GaSbTe3 (P21/m)

GaSbTe3 was built from BiSbTe3 (P21/m) by replacing Bi by Ga.

How was it computed?
We optimised the atoms and lattice with plane-wave r2SCAN in VASP, keeping the symmetry. We then ran the hybrid HSE06 (VASP) on the result. For comparison we relaxed it with PBEsol (VASP) and the machine-learned potential MACE-MPA-0.

Computing times, on virtual CPUs of a shared AMD EPYC server
Method | k-points | One run
r2SCAN (VASP) | 3×6×2 | not given
r2SCAN (GPAW) | 3×6×2 | 4.5 min on 6 CPUs
PBEsol (VASP) | 3×6×2 | not given
r2SCAN+rVV10 (VASP) | 3×6×2 | not given
HSE06 (VASP) | 2×3×1 | not given
MACE-MPA-0 | n/a | under 1 s on 1 CPU
One run is the wall time to compute the 10-atom cell from scratch, at fixed geometry with those k-points, plus any analysis of its bands, orbitals and charges, which differs between methods.

A machine-learned potential finds that this structure, once disturbed, distorts and gains at least 57 meV per atom. Spin-orbit coupling is left out of the properties listed below, though the crystal holds Sb and Te.

Where are the atoms?
{"space_group": "P21/m (No. 11)", "abc_angstrom": [7.627, 4.086, 10.62], "angles": [90, 98.99, 90], "sites": [["Sb", "2e", 0.7346, 0.25, 0.4865], ["Te", "2e", 0.4592, 0.25, 0.6734], ["Te", "2e", 0.2422, 0.25, 0.019], ["Te", "2e", 0.0294, 0.25, 0.3156], ["Ga", "2e", 0.0729, 0.75, 0.1316]]}

Ga has 5 Te at 2.67 to 2.88 Å; Sb has 6 Te at 2.91 to 3.26 Å.

What does the calculation predict?
Property | r2SCAN | HSE06 | PBEsol | MACE-MPA-0
Band gap (eV) | 0.05 | 0.29 | 0.00 | n/a
Formation energy (eV/atom) | −0.166 | n/a | −0.117 | −0.183
Volume per atom (Å³) | 32.69 | n/a | 30.03 | 32.79
Bulk modulus (GPa) | n/a | n/a | n/a | 22
Highest TO phonon at Γ (cm⁻¹) | n/a | n/a | 188 | 177

What is known of its stability?
At 0 K, PBEsol finds almost no stiffness against one strain.